Relaxed structures: B5N3PAs

Shear strain was applied to B5N3PAs between [001] and [100]. The strain is the decrease of the right angle between them, in hundredths of a radian. Indices refer to the conventional cell of the ordered crystal (Imm2). On the tetragonal axes of the simpler crystal in which P and As aren't told apart, [001] is of the type <001> and [100] is of the type <100>. Only the atoms relaxed in the strained cells.

B5N3PAs (Imm2), relaxed in HSE06 (our DFT code):
{"group": "Imm2", "cell": {"a": 2.85, "b": 2.86, "c": 20.182}, "sites": [["As", "2b", 0, 0.5, 0.0403], ["B", "2a", 0, 0, 0.2231], ["B", "2a", 0, 0, 0.3908], ["B", "2a", 0, 0, 0.6047], ["B", "2a", 0, 0, 0.807], ["B", "2a", 0, 0, 0.9744], ["N", "2b", 0, 0.5, 0.2655], ["N", "2b", 0, 0.5, 0.4327], ["N", "2b", 0, 0.5, 0.8491], ["P", "2b", 0, 0.5, 0.6624]]}

B5N3PAs (Imm2), relaxed in SG4 (VASP):
{"group": "Imm2", "cell": {"a": 2.845, "b": 2.855, "c": 20.175}, "sites": [["As", "2a", 0, 0, 0.0401], ["B", "2b", 0, 0.5, 0.2236], ["B", "2b", 0, 0.5, 0.3906], ["B", "2b", 0, 0.5, 0.6051], ["B", "2b", 0, 0.5, 0.8071], ["B", "2b", 0, 0.5, 0.9736], ["N", "2a", 0, 0, 0.2658], ["N", "2a", 0, 0, 0.4323], ["N", "2a", 0, 0, 0.849], ["P", "2a", 0, 0, 0.6628]]}

B5N3PAs (Imm2), relaxed in r2SCAN+SOC (our DFT code):
{"group": "Imm2", "cell": {"a": 2.863, "b": 2.875, "c": 20.228}, "sites": [["As", "2a", 0, 0, 0.0404], ["B", "2b", 0, 0.5, 0.2225], ["B", "2b", 0, 0.5, 0.3909], ["B", "2b", 0, 0.5, 0.6047], ["B", "2b", 0, 0.5, 0.8069], ["B", "2b", 0, 0.5, 0.975], ["N", "2a", 0, 0, 0.2654], ["N", "2a", 0, 0, 0.4329], ["N", "2a", 0, 0, 0.8491], ["P", "2a", 0, 0, 0.6622]]}

B5N3PAs (Imm2), relaxed in r2SCAN0 (our DFT code):
{"group": "Imm2", "cell": {"a": 2.848, "b": 2.858, "c": 20.124}, "sites": [["As", "2b", 0, 0.5, 0.0403], ["B", "2a", 0, 0, 0.2229], ["B", "2a", 0, 0, 0.3909], ["B", "2a", 0, 0, 0.6046], ["B", "2a", 0, 0, 0.807], ["B", "2a", 0, 0, 0.9747], ["N", "2b", 0, 0.5, 0.2654], ["N", "2b", 0, 0.5, 0.4328], ["N", "2b", 0, 0.5, 0.8491], ["P", "2b", 0, 0.5, 0.6623]]}

B5N3PAs (Imm2), +0.75% shear strain between [001] and [100], relaxed in HSE06 (our DFT code):
{"group": "Cm", "cell": {"a": 20.361, "b": 2.86, "c": 2.85, "beta": 97.62}, "sites": [["As", "2a", 0.4597, 0, 0.9593], ["B", "2a", 0.0256, 0, 0.026], ["B", "2a", 0.1091, 0.5, 0.6083], ["B", "2a", 0.193, 0, 0.192], ["B", "2a", 0.2769, 0.5, 0.7774], ["B", "2a", 0.3953, 0, 0.3967], ["N", "2a", 0.0673, 0, 0.5677], ["N", "2a", 0.1509, 0.5, 0.1511], ["N", "2a", 0.2345, 0, 0.7346], ["P", "2a", 0.3376, 0.5, 0.3368]]}

B5N3PAs (Imm2), +0.75% shear strain between [001] and [100], relaxed in PBEsol (our DFT code):
{"group": "Cm", "cell": {"a": 20.39, "b": 2.862, "c": 2.852, "beta": 97.61}, "sites": [["As", "2a", 0.4598, 0, 0.9594], ["B", "2a", 0.0258, 0, 0.0264], ["B", "2a", 0.1092, 0.5, 0.6085], ["B", "2a", 0.193, 0, 0.1919], ["B", "2a", 0.2767, 0.5, 0.7772], ["B", "2a", 0.3953, 0, 0.3967], ["N", "2a", 0.0674, 0, 0.5679], ["N", "2a", 0.1509, 0.5, 0.1511], ["N", "2a", 0.2344, 0, 0.7343], ["P", "2a", 0.3375, 0.5, 0.3366]]}

B5N3PAs (Imm2), +0.75% shear strain between [001] and [100], relaxed in r2SCAN (our DFT code):
{"group": "Cm", "cell": {"a": 20.408, "b": 2.875, "c": 2.864, "beta": 97.64}, "sites": [["As", "2a", 0.4595, 0, 0.959], ["B", "2a", 0.025, 0, 0.0249], ["B", "2a", 0.1091, 0.5, 0.6078], ["B", "2a", 0.1931, 0, 0.1921], ["B", "2a", 0.2775, 0.5, 0.7783], ["B", "2a", 0.3953, 0, 0.3966], ["N", "2a", 0.0671, 0, 0.5675], ["N", "2a", 0.1509, 0.5, 0.1513], ["N", "2a", 0.2347, 0, 0.7351], ["P", "2a", 0.3378, 0.5, 0.3373]]}

B5N3PAs (Imm2), +0.75% shear strain between [001] and [100], relaxed in SG4 (VASP):
{"group": "Cm", "cell": {"a": 20.354, "b": 2.856, "c": 2.845, "beta": 97.6}, "sites": [["As", "2a", 0.4599, 0, 0.9594], ["B", "2a", 0.0264, 0, 0.0273], ["B", "2a", 0.1094, 0.5, 0.6088], ["B", "2a", 0.1929, 0, 0.1919], ["B", "2a", 0.2764, 0.5, 0.7767], ["B", "2a", 0.3949, 0, 0.3964], ["N", "2a", 0.0677, 0, 0.5683], ["N", "2a", 0.151, 0.5, 0.1511], ["N", "2a", 0.2342, 0, 0.7339], ["P", "2a", 0.3372, 0.5, 0.3362]]}

B5N3PAs (Imm2), +0.75% shear strain between [001] and [100], relaxed in r2SCAN+SOC (our DFT code):
{"group": "Cm", "cell": {"a": 20.408, "b": 2.875, "c": 2.864, "beta": 97.64}, "sites": [["As", "2a", 0.4596, 0, 0.959], ["B", "2a", 0.025, 0, 0.0249], ["B", "2a", 0.1091, 0.5, 0.6078], ["B", "2a", 0.1931, 0, 0.1921], ["B", "2a", 0.2775, 0.5, 0.7783], ["B", "2a", 0.3953, 0, 0.3966], ["N", "2a", 0.0671, 0, 0.5675], ["N", "2a", 0.1509, 0.5, 0.1513], ["N", "2a", 0.2346, 0, 0.7351], ["P", "2a", 0.3378, 0.5, 0.3373]]}

B5N3PAs (Imm2), +0.75% shear strain between [001] and [100], relaxed in r2SCAN0 (our DFT code):
{"group": "Cm", "cell": {"a": 20.303, "b": 2.858, "c": 2.848, "beta": 97.63}, "sites": [["As", "2a", 0.4597, 0, 0.9592], ["B", "2a", 0.0253, 0, 0.0255], ["B", "2a", 0.1091, 0.5, 0.6081], ["B", "2a", 0.193, 0, 0.192], ["B", "2a", 0.2771, 0.5, 0.7777], ["B", "2a", 0.3954, 0, 0.3968], ["N", "2a", 0.0672, 0, 0.5676], ["N", "2a", 0.1509, 0.5, 0.1512], ["N", "2a", 0.2346, 0, 0.7348], ["P", "2a", 0.3377, 0.5, 0.3371]]}

B5N3PAs (Imm2), +1.5% shear strain between [001] and [100], relaxed in HSE06 (our DFT code):
{"group": "Cm", "cell": {"a": 20.34, "b": 2.86, "c": 2.85, "beta": 97.19}, "sites": [["As", "2a", 0.4597, 0, 0.9589], ["B", "2a", 0.0256, 0, 0.0264], ["B", "2a", 0.1091, 0.5, 0.6074], ["B", "2a", 0.193, 0, 0.1911], ["B", "2a", 0.2769, 0.5, 0.7778], ["B", "2a", 0.3953, 0, 0.3982], ["N", "2a", 0.0673, 0, 0.5682], ["N", "2a", 0.1509, 0.5, 0.1514], ["N", "2a", 0.2345, 0, 0.7348], ["P", "2a", 0.3376, 0.5, 0.3359]]}

B5N3PAs (Imm2), +1.5% shear strain between [001] and [100], relaxed in r2SCAN (our DFT code):
{"group": "Cm", "cell": {"a": 20.387, "b": 2.875, "c": 2.864, "beta": 97.21}, "sites": [["As", "2a", 0.4596, 0, 0.9584], ["B", "2a", 0.025, 0, 0.0249], ["B", "2a", 0.109, 0.5, 0.6066], ["B", "2a", 0.1931, 0, 0.1911], ["B", "2a", 0.2775, 0.5, 0.7791], ["B", "2a", 0.3953, 0, 0.3978], ["N", "2a", 0.0671, 0, 0.5679], ["N", "2a", 0.1509, 0.5, 0.1517], ["N", "2a", 0.2347, 0, 0.7357], ["P", "2a", 0.3378, 0.5, 0.3368]]}

B5N3PAs (Imm2), +1.5% shear strain between [001] and [100], relaxed in SG4 (VASP):
{"group": "Cm", "cell": {"a": 20.333, "b": 2.856, "c": 2.845, "beta": 97.18}, "sites": [["As", "2a", 0.4599, 0, 0.959], ["B", "2a", 0.0264, 0, 0.0281], ["B", "2a", 0.1093, 0.5, 0.6082], ["B", "2a", 0.1929, 0, 0.1908], ["B", "2a", 0.2764, 0.5, 0.777], ["B", "2a", 0.3949, 0, 0.3979], ["N", "2a", 0.0677, 0, 0.5689], ["N", "2a", 0.151, 0.5, 0.1512], ["N", "2a", 0.2343, 0, 0.7335], ["P", "2a", 0.3372, 0.5, 0.3353]]}

B5N3PAs (Imm2), +1.5% shear strain between [001] and [100], relaxed in r2SCAN+SOC (our DFT code):
{"group": "Cm", "cell": {"a": 20.387, "b": 2.875, "c": 2.864, "beta": 97.21}, "sites": [["As", "2a", 0.4595, 0, 0.9584], ["B", "2a", 0.025, 0, 0.0248], ["B", "2a", 0.109, 0.5, 0.6066], ["B", "2a", 0.1931, 0, 0.1911], ["B", "2a", 0.2775, 0.5, 0.7791], ["B", "2a", 0.3953, 0, 0.3979], ["N", "2a", 0.0671, 0, 0.5679], ["N", "2a", 0.1509, 0.5, 0.1517], ["N", "2a", 0.2347, 0, 0.7357], ["P", "2a", 0.3378, 0.5, 0.3368]]}

B5N3PAs (Imm2), +1.5% shear strain between [001] and [100], relaxed in r2SCAN0 (our DFT code):
{"group": "Cm", "cell": {"a": 20.282, "b": 2.858, "c": 2.848, "beta": 97.21}, "sites": [["As", "2a", 0.4596, 0, 0.9587], ["B", "2a", 0.0253, 0, 0.0257], ["B", "2a", 0.1091, 0.5, 0.607], ["B", "2a", 0.193, 0, 0.1911], ["B", "2a", 0.2771, 0.5, 0.7783], ["B", "2a", 0.3954, 0, 0.3982], ["N", "2a", 0.0672, 0, 0.5679], ["N", "2a", 0.1509, 0.5, 0.1515], ["N", "2a", 0.2346, 0, 0.7351], ["P", "2a", 0.3377, 0.5, 0.3364]]}

B5N3PAs (Imm2), +1.5% shear strain between [001] and [100], relaxed in PBEsol (CP2K):
{"group": "Cm", "cell": {"a": 20.448, "b": 2.874, "c": 2.863, "beta": 97.19}, "sites": [["As", "2a", 0.4596, 0, 0.9587], ["B", "2a", 0.0259, 0, 0.0271], ["B", "2a", 0.1093, 0.5, 0.6079], ["B", "2a", 0.1931, 0, 0.1911], ["B", "2a", 0.277, 0.5, 0.7779], ["B", "2a", 0.3947, 0, 0.3974], ["N", "2a", 0.0674, 0, 0.5685], ["N", "2a", 0.151, 0.5, 0.1512], ["N", "2a", 0.2346, 0, 0.7344], ["P", "2a", 0.3374, 0.5, 0.3357]]}

B5N3PAs (Imm2), +2.25% shear strain between [001] and [100], relaxed in HSE06 (our DFT code):
{"group": "Cm", "cell": {"a": 20.32, "b": 2.86, "c": 2.85, "beta": 96.77}, "sites": [["As", "2a", 0.4597, 0, 0.9586], ["B", "2a", 0.0256, 0, 0.0267], ["B", "2a", 0.1091, 0.5, 0.6065], ["B", "2a", 0.193, 0, 0.1901], ["B", "2a", 0.2769, 0.5, 0.7783], ["B", "2a", 0.3953, 0, 0.3997], ["N", "2a", 0.0673, 0, 0.5685], ["N", "2a", 0.1509, 0.5, 0.1516], ["N", "2a", 0.2346, 0, 0.7349], ["P", "2a", 0.3376, 0.5, 0.3352]]}

B5N3PAs (Imm2), +2.25% shear strain between [001] and [100], relaxed in PBEsol (our DFT code):
{"group": "Cm", "cell": {"a": 20.348, "b": 2.862, "c": 2.852, "beta": 96.77}, "sites": [["As", "2a", 0.4598, 0, 0.9585], ["B", "2a", 0.0258, 0, 0.0276], ["B", "2a", 0.1092, 0.5, 0.607], ["B", "2a", 0.193, 0, 0.1899], ["B", "2a", 0.2767, 0.5, 0.778], ["B", "2a", 0.3952, 0, 0.3996], ["N", "2a", 0.0674, 0, 0.569], ["N", "2a", 0.1509, 0.5, 0.1514], ["N", "2a", 0.2344, 0, 0.734], ["P", "2a", 0.3375, 0.5, 0.3349]]}

B5N3PAs (Imm2), +2.25% shear strain between [001] and [100], relaxed in r2SCAN (our DFT code):
{"group": "Cm", "cell": {"a": 20.366, "b": 2.875, "c": 2.864, "beta": 96.79}, "sites": [["As", "2a", 0.4596, 0, 0.9578], ["B", "2a", 0.025, 0, 0.0248], ["B", "2a", 0.109, 0.5, 0.6054], ["B", "2a", 0.1931, 0, 0.19], ["B", "2a", 0.2775, 0.5, 0.7799], ["B", "2a", 0.3953, 0, 0.3991], ["N", "2a", 0.0671, 0, 0.5683], ["N", "2a", 0.1509, 0.5, 0.1522], ["N", "2a", 0.2347, 0, 0.7362], ["P", "2a", 0.3378, 0.5, 0.3364]]}

B5N3PAs (Imm2), +2.25% shear strain between [001] and [100], relaxed in SG4 (VASP):
{"group": "Cm", "cell": {"a": 20.312, "b": 2.856, "c": 2.845, "beta": 96.76}, "sites": [["As", "2a", 0.4599, 0, 0.9587], ["B", "2a", 0.0264, 0, 0.0289], ["B", "2a", 0.1093, 0.5, 0.6076], ["B", "2a", 0.1929, 0, 0.1898], ["B", "2a", 0.2764, 0.5, 0.7773], ["B", "2a", 0.3949, 0, 0.3995], ["N", "2a", 0.0677, 0, 0.5696], ["N", "2a", 0.151, 0.5, 0.1512], ["N", "2a", 0.2343, 0, 0.7332], ["P", "2a", 0.3372, 0.5, 0.3343]]}

B5N3PAs (Imm2), +2.25% shear strain between [001] and [100], relaxed in r2SCAN+SOC (our DFT code):
{"group": "Cm", "cell": {"a": 20.366, "b": 2.875, "c": 2.864, "beta": 96.79}, "sites": [["As", "2a", 0.4595, 0, 0.9579], ["B", "2a", 0.025, 0, 0.0247], ["B", "2a", 0.109, 0.5, 0.6054], ["B", "2a", 0.1931, 0, 0.19], ["B", "2a", 0.2775, 0.5, 0.78], ["B", "2a", 0.3953, 0, 0.3992], ["N", "2a", 0.0671, 0, 0.5682], ["N", "2a", 0.1509, 0.5, 0.1521], ["N", "2a", 0.2347, 0, 0.7362], ["P", "2a", 0.3378, 0.5, 0.3364]]}

B5N3PAs (Imm2), +2.25% shear strain between [001] and [100], relaxed in r2SCAN0 (our DFT code):
{"group": "Cm", "cell": {"a": 20.261, "b": 2.858, "c": 2.848, "beta": 96.79}, "sites": [["As", "2a", 0.4596, 0, 0.9583], ["B", "2a", 0.0253, 0, 0.0259], ["B", "2a", 0.1091, 0.5, 0.606], ["B", "2a", 0.193, 0, 0.1901], ["B", "2a", 0.2772, 0.5, 0.7789], ["B", "2a", 0.3954, 0, 0.3996], ["N", "2a", 0.0672, 0, 0.5683], ["N", "2a", 0.1509, 0.5, 0.1518], ["N", "2a", 0.2346, 0, 0.7355], ["P", "2a", 0.3378, 0.5, 0.3357]]}
